Relaxed structures: Pt3S2Se4

In Pt3S2Se4, one Se atom in 16 (site 2 of 2) was replaced by Cl or I. All runs used one cell of 36 atoms, in which the atoms and the lattice relaxed.

Cl substituting for Se (site 2 of 2) in Pt3S2Se4 (P-3m1), 1 in 16, relaxed in PBE+D3(BJ) (VASP):
{"group": "P3m1", "cell": {"a": 7.401, "c": 14.443}, "sites": [["Cl", "1a", 0, 0, 0.2442], ["Pt", "1c", "2/3", "1/3", 0.1536], ["Pt", "1c", "2/3", "1/3", 0.503], ["Pt", "1c", "2/3", "1/3", 0.8458], ["Pt", "3d", 0.1667, 0.3333, 0.8446], ["Pt", "3d", 0.1669, 0.3338, 0.5018], ["Pt", "3d", 0.1688, 0.3377, 0.1513], ["S", "1a", 0, 0, 0.9258], ["S", "1b", "1/3", "2/3", 0.0744], ["S", "3d", 0.0023, 0.5011, 0.9261], ["S", "3d", 0.3339, 0.1669, 0.072], ["Se", "1a", 0, 0, 0.5929], ["Se", "1b", "1/3", "2/3", 0.4106], ["Se", "1b", "1/3", "2/3", 0.7548], ["Se", "3d", 0.0006, 0.5003, 0.5935], ["Se", "3d", 0.0009, 0.5005, 0.2431], ["Se", "3d", 0.3341, 0.1671, 0.7554], ["Se", "3d", 0.3354, 0.1677, 0.4105]]}

I substituting for Se (site 2 of 2) in Pt3S2Se4 (P-3m1), 1 in 16, relaxed in PBE+D3(BJ) (VASP):
{"group": "P3m1", "cell": {"a": 7.428, "c": 14.581}, "sites": [["I", "1a", 0, 0, 0.2557], ["Pt", "1c", "2/3", "1/3", 0.1487], ["Pt", "1c", "2/3", "1/3", 0.5093], ["Pt", "1c", "2/3", "1/3", 0.8445], ["Pt", "3d", 0.1666, 0.3331, 0.844], ["Pt", "3d", 0.167, 0.3341, 0.506], ["Pt", "3d", 0.169, 0.338, 0.1466], ["S", "1a", 0, 0, 0.9239], ["S", "1b", "1/3", "2/3", 0.0658], ["S", "3d", 0.0014, 0.5007, 0.9239], ["S", "3d", 0.3339, 0.1669, 0.068], ["Se", "1a", 0, 0, 0.5958], ["Se", "1b", "1/3", "2/3", 0.415], ["Se", "1b", "1/3", "2/3", 0.7557], ["Se", "3d", 0.001, 0.5005, 0.2369], ["Se", "3d", 0.002, 0.501, 0.5971], ["Se", "3d", 0.3336, 0.1668, 0.7558], ["Se", "3d", 0.3384, 0.1692, 0.4168]]}
